Triclinic Cu4Zn2Si2SeSTe6 from first principles

Cu4Zn2Si2SeSTe6 was built from Cu2ZnSiSeTe3 (Cm) by rearranging the Cu and Zn atoms into a pattern of space group Cc, then replacing 50% of the Se by S in an ordered pattern.

We optimised the atoms and lattice with plane-wave HSE06 in VASP. For comparison we relaxed it with r2SCAN (VASP).

Computing times, on virtual CPUs of a shared AMD EPYC server
Method | k-points | One run
HSE06 (VASP) | 2×2×2 | 9.1 min on 16 CPUs
r2SCAN (VASP) | 4×4×3 | 4.2 min on 16 CPUs
TM (VASP) | 4×4×3 | 6.2 min on 6 CPUs
PBE0 (VASP) | 2×2×2 | 2.4 min on 16 CPUs
One run is the wall time to compute the 16-atom cell from scratch, at fixed geometry with those k-points, plus any analysis of its bands, orbitals and charges, which differs between methods. Semilocal runs correct the energies, forces and stresses of HSE06 (VASP) for a coarse k-mesh, and a single run's time leaves them out.

Spin-orbit coupling is left out of the properties listed below, though the crystal holds Te. The formation energy's elemental references include the S8 molecule. The HSE06 k-mesh is coarse, which can put its gap about 0.05 eV off.

The crystal is triclinic (P1). Its primitive cell in POSCAR format:
Cu4Zn2Si2SeSTe6
1.0
-0.0731 -4.1727 -5.7709
-0.0739 4.1728 -5.7709
8.3054 -0.0008 0.0274
Si Cu Zn S Se Te
2 4 2 1 1 6
Direct
0.751 0.7722 0.7701
0.2717 0.2473 0.2636
0.2704 0.7406 0.4989
0.217 0.7754 0.9986
0.7577 0.7702 0.2272
0.2712 0.2537 0.7442
0.7619 0.2229 0.0006
0.7363 0.2594 0.5021
0.8741 0.8718 0.9856
0.3726 0.3799 0.4935
0.8877 0.8722 0.5138
0.3757 0.3905 0.0148
0.8943 0.3819 0.2512
0.383 0.8752 0.7551
0.3768 0.8803 0.2481
0.8854 0.3931 0.7564

Property | HSE06 | r2SCAN
Band gap (eV) | 1.24 | 0.51
Formation energy (eV/atom) | −0.363 | −0.293
Volume per atom (Å³) | 25.00 | 24.67

In HSE06 the gap is direct in this ordered cell; the valence edge is mainly Te p and Cu d. PBE0 typically makes a semiconductor's gap 0.5 eV too wide. The hybrid PBE0 in the program VASP disagrees on the band gap, giving 1.91 eV. mBJ in the program VASP has no result, as it failed a test of convergence.

At 0 K, the machine-learned potential SevenNet-0 finds no imaginary vibration at the zone centre.